Relaxed structures: ZrNbV2Ge2

In ZrNbV2Ge2, every V atom was replaced by Cr, Mn or Ta. Each began in the structure of ZrNbV2Ge2, and the atoms and the lattice relaxed within its symmetry.

ZrNbV2Ge2 (P4mm), relaxed in r2SCAN (VASP):
{"group": "P4mm", "cell": {"a": 3.648, "c": 7.235}, "sites": [["Ge", "1a", 0, 0, 0.3807], ["Ge", "1b", 0.5, 0.5, 0.8852], ["Nb", "1b", 0.5, 0.5, 0.2751], ["V", "2c", 0, 0.5, 0.6324], ["Zr", "1a", 0, 0, 0.0003]]}

ZrNbV2Ge2 (P4mm), relaxed in PBEsol (VASP):
{"group": "P4mm", "cell": {"a": 3.621, "c": 7.183}, "sites": [["Ge", "1a", 0, 0, 0.3803], ["Ge", "1b", 0.5, 0.5, 0.886], ["Nb", "1b", 0.5, 0.5, 0.275], ["V", "2c", 0, 0.5, 0.6326], ["Zr", "1a", 0, 0, 0.9997]]}

ZrNbCr2Ge2 (P4mm), spin-polarized, unstable to distortion according to a learned potential, relaxed in PBEsol (VASP):
{"group": "P4mm", "cell": {"a": 3.619, "c": 6.926}, "sites": [["Cr", "2c", 0, 0.5, 0.6327], ["Ge", "1a", 0, 0, 0.3837], ["Ge", "1b", 0.5, 0.5, 0.8828], ["Nb", "1b", 0.5, 0.5, 0.2861], ["Zr", "1a", 0, 0, 0.988]]}

ZrNbMn2Ge2 (P4mm), spin-polarized, relaxed in PBEsol (VASP):
{"group": "P4mm", "cell": {"a": 3.673, "c": 6.733}, "sites": [["Ge", "1a", 0, 0, 0.3902], ["Ge", "1b", 0.5, 0.5, 0.8766], ["Mn", "2c", 0, 0.5, 0.6323], ["Nb", "1b", 0.5, 0.5, 0.292], ["Zr", "1a", 0, 0, 0.9826]]}

ZrNbTa2Ge2 (P4mm), relaxed in PBEsol (VASP):
{"group": "P4mm", "cell": {"a": 3.782, "c": 7.358}, "sites": [["Ge", "1a", 0, 0, 0.3642], ["Ge", "1b", 0.5, 0.5, 0.9044], ["Nb", "1b", 0.5, 0.5, 0.2756], ["Ta", "2c", 0, 0.5, 0.6325], ["Zr", "1a", 0, 0, 0.9968]]}

ZrNbMn2Ge2 (P4mm), held on the lattice of ZrNbV2Ge2, spin-polarized, relaxed in r2SCAN (VASP):
{"group": "P4mm", "cell": {"a": 3.648, "c": 7.236}, "sites": [["Ge", "1a", 0, 0, 0.3886], ["Ge", "1b", 0.5, 0.5, 0.8761], ["Mn", "2c", 0, 0.5, 0.6321], ["Nb", "1b", 0.5, 0.5, 0.2779], ["Zr", "1a", 0, 0, 0.9994]]}

ZrNbMn2Ge2 (P4mm), held on the lattice of ZrNbV2Ge2, spin-polarized, relaxed in PBEsol (VASP):
{"group": "P4mm", "cell": {"a": 3.621, "c": 7.183}, "sites": [["Ge", "1a", 0, 0, 0.3926], ["Ge", "1b", 0.5, 0.5, 0.8708], ["Mn", "2c", 0, 0.5, 0.6323], ["Nb", "1b", 0.5, 0.5, 0.2826], ["Zr", "1a", 0, 0, 0.9956]]}
